Monoclinic Sc3InAlN5 from first principles

Sc3InAlN5 was built from Sc3InAlN5 (Imm2; itself made from ScN by substitution) by rearranging the Al and In atoms into a pattern of space group C2/c.

The geometry is from PBE (VASP, 520 eV cutoff) under symmetry constraints. Single-point runs followed with r2SCAN+rVV10 (VASP). Values from the machine-learned potential PET-OMat-S follow a separate relaxation.

Computing times, on virtual CPUs of a shared server
Method | k-points | One run
PBE (VASP) | 4×4×4 | 5.9 min on 2 CPUs
r2SCAN+rVV10 (VASP) | 4×4×4 | 5.9 min on 6 CPUs
PET-OMat-S | n/a | under 1 s on 1 CPU
One run is the wall time to compute the 20-atom cell from scratch, at fixed geometry with those k-points, plus any analysis of its bands, orbitals and charges, which differs between methods.

The crystal is monoclinic (C2/c). Its primitive cell in extended XYZ format, in Å:
20
Lattice="3.1902 -4.5039 0 3.1707 4.4902 0 -1.5951 2.2519 7.8632" pbc="T T T"
N 3.104 2.226 3.18
N 3.257 -2.239 3.18
N 1.649 4.338 4.792
N 1.522 0.153 4.792
N 3.107 2.398 6.264
N 0.064 2.092 6.264
N 3.247 2.258 0.012
N 3.114 -2.271 0.012
N 4.771 -0.01 1.596
N 1.59 -0.003 1.596
Al 0 0 6.3
Al 1.585 2.245 4.756
In 3.18 -0.007 6.323
In 1.595 -2.252 4.732
Sc 1.595 -2.252 7.857
Sc 1.585 2.245 7.841
Sc 1.585 2.245 1.614
Sc 1.595 -2.252 1.578
Sc 0 0 3.215
Sc 3.18 -0.007 3.199

Property | PBE | PET-OMat-S | r2SCAN+rVV10
Band gap (eV) | 1.08 | n/a | 1.46
Formation energy (eV/atom) | −1.252 | −1.309 | n/a
Volume per atom (Å³) | 11.25 | 11.23 | n/a
Bulk modulus (GPa) | n/a | 197 | n/a
Harmonic-mean electron mass (m_e) | 0.646 | n/a | 0.652

In PBE the gap is indirect; the valence edge is mainly N p; the conduction edge is mainly Sc d.

At 0 K, PET-OMat-S finds no imaginary vibration in a supercell of 80 atoms.